Relaxed structures: BaNi2P2

Hydrostatic pressure was applied to BaNi2P2. The atoms and the lattice relaxed at each pressure.

BaNi2P2 (I4/mmm), relaxed in r2SCAN (our DFT code):
{"group": "I4/mmm", "cell": {"a": 3.91, "c": 12.008}, "sites": [["Ba", "2a", 0, 0, 0], ["Ni", "4d", 0, 0.5, 0.25], ["P", "4e", 0, 0, 0.3396]]}

BaNi2P2 (I4/mmm), relaxed in AM05 (VASP):
{"group": "I4/mmm", "cell": {"a": 3.865, "c": 11.835}, "sites": [["Ba", "2a", 0, 0, 0], ["Ni", "4d", 0, 0.5, 0.25], ["P", "4e", 0, 0, 0.3425]]}

BaNi2P2 (I4/mmm), relaxed in optPBE-vdW (VASP):
{"group": "I4/mmm", "cell": {"a": 3.966, "c": 11.937}, "sites": [["Ba", "2a", 0, 0, 0], ["Ni", "4d", 0, 0.5, 0.25], ["P", "4e", 0, 0, 0.3421]]}

BaNi2P2 (I4/mmm), relaxed in r2SCAN+SOC (our DFT code):
{"group": "I4/mmm", "cell": {"a": 3.911, "c": 12.002}, "sites": [["Ba", "2a", 0, 0, 0], ["Ni", "4d", 0, 0.5, 0.25], ["P", "4e", 0, 0, 0.3396]]}

BaNi2P2 (I4/mmm), at 1.5 GPa, relaxed in r2SCAN (our DFT code):
{"group": "I4/mmm", "cell": {"a": 3.889, "c": 11.924}, "sites": [["Ba", "2a", 0, 0, 0], ["Ni", "4d", 0, 0.5, 0.25], ["P", "4e", 0, 0, 0.3406]]}

BaNi2P2 (I4/mmm), at 1.5 GPa, relaxed in PBEsol (our DFT code):
{"group": "I4/mmm", "cell": {"a": 3.834, "c": 11.798}, "sites": [["Ba", "2a", 0, 0, 0], ["Ni", "4d", 0, 0.5, 0.25], ["P", "4e", 0, 0, 0.3444]]}

BaNi2P2 (I4/mmm), at 1.5 GPa, relaxed in AM05 (VASP):
{"group": "I4/mmm", "cell": {"a": 3.84, "c": 11.773}, "sites": [["Ba", "2a", 0, 0, 0], ["Ni", "4d", 0, 0.5, 0.25], ["P", "4e", 0, 0, 0.3438]]}

BaNi2P2 (I4/mmm), at 1.5 GPa, relaxed in optPBE-vdW (VASP):
{"group": "I4/mmm", "cell": {"a": 3.944, "c": 11.847}, "sites": [["Ba", "2a", 0, 0, 0], ["Ni", "4d", 0, 0.5, 0.25], ["P", "4e", 0, 0, 0.3432]]}

BaNi2P2 (I4/mmm), at 1.5 GPa, relaxed in r2SCAN+SOC (our DFT code):
{"group": "I4/mmm", "cell": {"a": 3.89, "c": 11.92}, "sites": [["Ba", "2a", 0, 0, 0], ["Ni", "4d", 0, 0.5, 0.25], ["P", "4e", 0, 0, 0.3406]]}

BaNi2P2 (I4/mmm), at 1.5 GPa, relaxed in HSE06 (our DFT code) (doubtful: it relaxed to a cell whose proportions differ from the given one's by over 8%):
{"group": "I4/mmm", "cell": {"a": 4.008, "c": 11.322}, "sites": [["Ba", "2a", 0, 0, 0], ["Ni", "4d", 0, 0.5, 0.25], ["P", "4e", 0, 0, 0.3332]]}

BaNi2P2 (I4/mmm), at 3 GPa, relaxed in r2SCAN (our DFT code):
{"group": "I4/mmm", "cell": {"a": 3.868, "c": 11.855}, "sites": [["Ba", "2a", 0, 0, 0], ["Ni", "4d", 0, 0.5, 0.25], ["P", "4e", 0, 0, 0.3416]]}

BaNi2P2 (I4/mmm), at 3 GPa, relaxed in PBEsol (our DFT code):
{"group": "I4/mmm", "cell": {"a": 3.811, "c": 11.75}, "sites": [["Ba", "2a", 0, 0, 0], ["Ni", "4d", 0, 0.5, 0.25], ["P", "4e", 0, 0, 0.3455]]}

BaNi2P2 (I4/mmm), at 3 GPa, relaxed in AM05 (VASP):
{"group": "I4/mmm", "cell": {"a": 3.817, "c": 11.719}, "sites": [["Ba", "2a", 0, 0, 0], ["Ni", "4d", 0, 0.5, 0.25], ["P", "4e", 0, 0, 0.345]]}

BaNi2P2 (I4/mmm), at 3 GPa, relaxed in optPBE-vdW (VASP):
{"group": "I4/mmm", "cell": {"a": 3.922, "c": 11.769}, "sites": [["Ba", "2a", 0, 0, 0], ["Ni", "4d", 0, 0.5, 0.25], ["P", "4e", 0, 0, 0.3442]]}

BaNi2P2 (I4/mmm), at 3 GPa, relaxed in r2SCAN+SOC (our DFT code):
{"group": "I4/mmm", "cell": {"a": 3.869, "c": 11.848}, "sites": [["Ba", "2a", 0, 0, 0], ["Ni", "4d", 0, 0.5, 0.25], ["P", "4e", 0, 0, 0.3416]]}

BaNi2P2 (I4/mmm), at 3 GPa, relaxed in HSE06 (our DFT code):
{"group": "I4/mmm", "cell": {"a": 3.942, "c": 11.417}, "sites": [["Ba", "2a", 0, 0, 0], ["Ni", "4d", 0, 0.5, 0.25], ["P", "4e", 0, 0, 0.3374]]}

BaNi2P2 (I4/mmm), at 4.5 GPa, relaxed in r2SCAN (our DFT code):
{"group": "I4/mmm", "cell": {"a": 3.847, "c": 11.799}, "sites": [["Ba", "2a", 0, 0, 0], ["Ni", "4d", 0, 0.5, 0.25], ["P", "4e", 0, 0, 0.3426]]}

BaNi2P2 (I4/mmm), at 4.5 GPa, relaxed in PBEsol (our DFT code):
{"group": "I4/mmm", "cell": {"a": 3.79, "c": 11.702}, "sites": [["Ba", "2a", 0, 0, 0], ["Ni", "4d", 0, 0.5, 0.25], ["P", "4e", 0, 0, 0.3466]]}

BaNi2P2 (I4/mmm), at 4.5 GPa, relaxed in AM05 (VASP):
{"group": "I4/mmm", "cell": {"a": 3.796, "c": 11.669}, "sites": [["Ba", "2a", 0, 0, 0], ["Ni", "4d", 0, 0.5, 0.25], ["P", "4e", 0, 0, 0.346]]}

BaNi2P2 (I4/mmm), at 4.5 GPa, relaxed in optPBE-vdW (VASP):
{"group": "I4/mmm", "cell": {"a": 3.901, "c": 11.7}, "sites": [["Ba", "2a", 0, 0, 0], ["Ni", "4d", 0, 0.5, 0.25], ["P", "4e", 0, 0, 0.3452]]}

BaNi2P2 (I4/mmm), at 4.5 GPa, relaxed in r2SCAN+SOC (our DFT code):
{"group": "I4/mmm", "cell": {"a": 3.849, "c": 11.789}, "sites": [["Ba", "2a", 0, 0, 0], ["Ni", "4d", 0, 0.5, 0.25], ["P", "4e", 0, 0, 0.3425]]}

BaNi2P2 (I4/mmm), at 4.5 GPa, relaxed in HSE06 (our DFT code):
{"group": "I4/mmm", "cell": {"a": 3.914, "c": 11.379}, "sites": [["Ba", "2a", 0, 0, 0], ["Ni", "4d", 0, 0.5, 0.25], ["P", "4e", 0, 0, 0.339]]}
